Monoclinic BaSrSc2Se6 from first principles

This crystal was built from BaScTe3 (C2/m) by replacing 50% of the Ba by Sr in an ordered pattern, then replacing Te by Se.

Our DFT code relaxed the cell in r2SCAN, with our DFT code's soft PAW datasets, plane waves to 500 eV, Gaussian smearing of 0.02 eV. That geometry also served for the hybrid HSE06 (our DFT code). A copy was also relaxed with PBEsol (our DFT code).

Computing times, on virtual CPUs of a shared Intel Xeon server
Method | k-points | One run
r2SCAN (our DFT code) | 5×5×3 | 3.4 min on 1 CPU
PBEsol (our DFT code) | 5×5×3 | 2.1 min on 1 CPU
GLLB-SC (GPAW) | 5×5×3 | not given
HSE06 (our DFT code) | 3×3×2 | 2.8 min on 1 CPU
Hartree-Fock (our DFT code) | 3×3×2 | 9 min on 1 CPU
One run is the wall time to compute the 10-atom cell from scratch, at fixed geometry with those k-points, plus any analysis of its bands, orbitals and charges, which differs between methods.

data_BaSrSc2Se6
_symmetry_space_group_name_H-M 'Cm'
_symmetry_Int_Tables_number 8
_cell_length_a 14.451
_cell_length_b 5.446
_cell_length_c 7.814
_cell_angle_alpha 90
_cell_angle_beta 105.03
_cell_angle_gamma 90
loop_
_atom_site_label
_atom_site_fract_x
_atom_site_fract_y
_atom_site_fract_z
Sc1 0.6553 0 0.9004
Sc2 0.3467 0 0.1035
Se1 0.8415 0 0.057
Se2 0.162 0 0.9439
Se3 0.655 0 0.5758
Se4 0.3523 0 0.4342
Se5 0.5388 0 0.1445
Se6 0.4568 0 0.8298
Sr1 0.8703 0 0.6606
Ba1 0.1213 0 0.3503

Property | r2SCAN | HSE06 | PBEsol
Band gap (eV) | 1.93 | 2.48 | 1.46
Formation energy (eV/atom) | −1.856 | n/a | −1.613
Volume per atom (Å³) | 29.70 | n/a | 28.03
Mean static permittivity | 15.1 | n/a | 19.0
Bulk modulus (GPa) | n/a | n/a | 30
Harmonic-mean hole mass (m_e) | 0.83 | n/a | 0.67

In r2SCAN the gap is indirect; the valence edge is mainly Se p. Hartree-Fock typically makes a semiconductor's gap 5.9 eV too wide. Hartree-Fock in our DFT code disagrees on the band gap, giving 8.49 eV.

At 0 K, r2SCAN finds no imaginary vibration at the zone centre.